Relaxed structures: CaTi2WO8

Films of CaTi2WO8 were cut with (010), (100) or (110) faces. Each has the bulk's composition, and bare surfaces. Indices refer to the conventional cell of the ordered crystal (C2/m). The in-plane lattice was held at the bulk's, and all atoms relaxed.

The (010) surface of CaTi2WO8 (C2/m), 9.6 Å film, relaxed in HSE06:
36
Lattice="6.5247 -0.1043 0 -0.7819 7.2069 0 0 0 22.0664" pbc="T T F"
O 4.25 3.395 6.605
O 1.493 3.708 6.605
O 2.705 1.501 7.569
O 3.038 5.602 7.569
W 2.871 3.551 7.668
O 6.325 1.11 7.815
O -0.582 5.993 7.815
Ca -0.391 3.603 7.873
Ti 1.387 0.404 7.988
Ti 4.356 6.699 7.988
O 1.538 3.498 9.249
O 4.205 3.604 9.249
O 1.841 0.094 9.715
O 3.902 7.009 9.715
W 3.262 -0.052 11.033
Ca 0 0 11.033
O 3.454 1.759 11.033
O 6.209 2.261 11.033
Ti 4.703 3.281 11.033
Ti 1.039 3.821 11.033
O -0.466 4.841 11.033
O 2.289 5.344 11.033
O 1.841 0.094 12.351
O 3.902 7.009 12.351
O 1.538 3.498 12.817
O 4.205 3.604 12.817
Ti 1.387 0.404 14.079
Ti 4.356 6.699 14.079
Ca -0.391 3.603 14.194
O 6.325 1.11 14.251
O -0.582 5.993 14.251
W 2.871 3.551 14.398
O 2.705 1.501 14.497
O 3.038 5.602 14.497
O 4.25 3.395 15.461
O 1.493 3.708 15.461

The (010) surface of CaTi2WO8 (C2/m), 9.6 Å film, relaxed in PBEsol:
36
Lattice="6.4276 0.0003 0 -0.6584 6.9902 0 0 0 22.0664" pbc="T T F"
O 4.27 3.412 6.563
O 1.499 3.578 6.563
O 2.843 1.414 7.591
O 2.926 5.576 7.591
W 2.885 3.495 7.651
O -0.098 1.203 7.764
O 5.867 5.788 7.764
Ti 1.451 0.308 7.934
Ca -0.329 3.495 7.875
Ti 4.318 6.682 7.934
O 1.569 3.412 9.223
O 4.2 3.578 9.223
O 1.807 0.062 9.697
O 3.962 6.929 9.697
Ca 0 0 11.033
W 3.214 0 11.033
O 3.302 1.846 11.033
O 6.151 2.265 11.033
Ti 4.653 3.315 11.033
Ti 1.116 3.675 11.033
O -0.382 4.725 11.033
O 2.467 5.145 11.033
O 1.807 0.062 12.369
O 3.962 6.929 12.369
O 1.569 3.412 12.843
O 4.2 3.578 12.843
Ti 1.451 0.308 14.133
Ti 4.318 6.682 14.133
Ca -0.329 3.495 14.191
O -0.098 1.203 14.303
O 5.867 5.788 14.303
W 2.885 3.495 14.416
O 2.843 1.414 14.476
O 2.926 5.576 14.476
O 4.27 3.412 15.503
O 1.499 3.578 15.503

The (010) surface of CaTi2WO8 (C2/m), 9.6 Å film, relaxed in r2SCAN:
36
Lattice="6.454 0.0024 0 -0.6588 7.0086 0 0 0 22.0664" pbc="T T F"
O 4.276 3.416 6.56
O 1.519 3.595 6.56
O 2.851 1.419 7.588
W 2.898 3.506 7.645
O 2.944 5.592 7.588
O -0.093 1.205 7.763
O 5.888 5.806 7.763
Ti 1.459 0.31 7.931
Ca -0.329 3.504 7.87
Ti 4.336 6.701 7.931
O 1.575 3.422 9.221
O 4.22 3.589 9.221
O 1.818 0.06 9.697
O 3.977 6.951 9.697
Ca 0 0 11.033
W 3.227 0.001 11.033
O 3.314 1.843 11.033
O 6.176 2.277 11.033
Ti 4.671 3.322 11.033
Ti 1.124 3.689 11.033
O -0.381 4.734 11.033
O 2.481 5.168 11.033
O 1.818 0.06 12.37
O 3.977 6.951 12.37
O 1.575 3.422 12.845
O 4.22 3.589 12.845
Ti 1.459 0.31 14.135
Ti 4.336 6.701 14.135
Ca -0.329 3.504 14.196
O -0.093 1.205 14.303
O 5.888 5.806 14.303
W 2.898 3.506 14.422
O 2.851 1.419 14.478
O 2.944 5.592 14.478
O 4.276 3.416 15.506
O 1.519 3.595 15.506

The (110) surface of CaTi2WO8 (C2/m), 14.1 Å film, relaxed in HSE06:
36
Lattice="6.5247 -0.077 0 -0.3909 4.7845 0 0 0 26.7483" pbc="T T F"
O 6.207 1.234 6.941
O 3.344 0.568 7.363
Ti 4.775 1.628 7.703
O 4.588 3.433 7.939
O 1.781 3.136 7.997
Ca 0.017 4.518 8.321
W 2.969 4.092 8.799
O 5.007 0.769 9.425
O 2.161 0.425 9.765
O 3.299 2.852 10.162
O 0.247 2.748 10.282
Ti 1.675 1.93 10.892
Ti 5.311 1.526 11.186
O 0.321 0.869 11.825
O 4.053 0.411 12.01
O 2.161 2.953 12.436
O 4.919 2.886 12.475
Ca 0.288 3.911 13.374
W 3.55 3.873 13.374
O 5.33 0.007 14.312
O 2.573 0.074 14.274
O 3.438 2.55 14.738
O 0.646 2.169 14.923
Ti 2.181 1.434 15.563
Ti 5.816 1.031 15.856
O 0.72 0.29 16.466
O 4.192 0.109 16.586
O 5.331 2.535 16.983
O 2.485 2.192 17.323
W 4.132 3.653 17.949
Ca 0.559 3.304 18.428
O 2.512 4.313 18.809
O 5.319 4.61 18.751
Ti 2.717 1.332 19.045
O 4.147 2.392 19.385
O 1.285 1.727 19.807

The (110) surface of CaTi2WO8 (C2/m), 14.1 Å film, relaxed in PBEsol:
36
Lattice="6.4276 0.0002 0 -0.3292 4.7334 0 0 0 26.7483" pbc="T T F"
O 6.237 0.997 6.85
O 3.332 0.302 7.355
Ti 4.782 1.428 7.578
O 4.719 3.219 7.912
O 1.954 2.792 8.285
Ca 0.212 4.269 8.353
W 3.159 3.921 8.895
O 5.054 0.653 9.337
O 2.278 0.324 9.822
O 0.236 2.718 10.288
O 3.659 2.733 10.284
Ti 1.662 1.832 10.916
Ti 5.192 1.633 11.091
O 0.406 0.822 11.79
O 4.066 0.424 11.964
O 2.185 2.938 12.385
O 4.923 2.842 12.569
Ca 0.329 3.876 13.374
W 3.543 3.877 13.374
O 2.493 0.177 14.179
O 5.231 0.082 14.364
O 3.35 2.596 14.784
O 0.583 2.198 14.959
Ti 2.224 1.387 15.657
Ti 5.754 1.188 15.833
O 0.753 0.301 16.46
O 3.757 0.287 16.464
O 5.138 2.695 16.926
O 2.361 2.367 17.412
W 3.928 3.832 17.853
Ca 0.447 3.484 18.395
O 5.462 0.228 18.463
O 2.368 4.534 18.837
Ti 2.634 1.591 19.171
O 4.084 2.718 19.393
O 1.178 2.023 19.898

The (110) surface of CaTi2WO8 (C2/m), 14.1 Å film, relaxed in r2SCAN:
36
Lattice="6.454 0.0018 0 -0.3294 4.7412 0 0 0 26.7483" pbc="T T F"
O 6.261 1.033 6.838
O 3.347 0.33 7.358
Ti 4.806 1.45 7.573
O 4.733 3.242 7.899
O 1.98 2.816 8.252
Ca 0.22 4.281 8.326
W 3.169 3.933 8.886
O 5.076 0.662 9.338
O 2.282 0.32 9.816
O 0.253 2.709 10.281
O 3.667 2.743 10.269
Ti 1.668 1.82 10.928
Ti 5.206 1.633 11.087
O 0.394 0.823 11.796
O 4.068 0.431 11.966
O 2.199 2.94 12.392
O 4.939 2.858 12.563
Ca 0.332 3.883 13.374
W 3.559 3.884 13.374
O 2.508 0.169 14.186
O 5.248 0.087 14.357
O 3.379 2.596 14.783
O 0.599 2.201 14.953
Ti 2.241 1.393 15.661
Ti 5.779 1.206 15.82
O 0.74 0.315 16.468
O 3.78 0.284 16.479
O 5.165 2.706 16.932
O 2.371 2.364 17.411
W 3.949 3.835 17.863
Ca 0.444 3.486 18.422
O 5.467 0.211 18.496
O 2.384 4.525 18.849
Ti 2.641 1.577 19.175
O 4.1 2.697 19.391
O 1.186 1.994 19.91
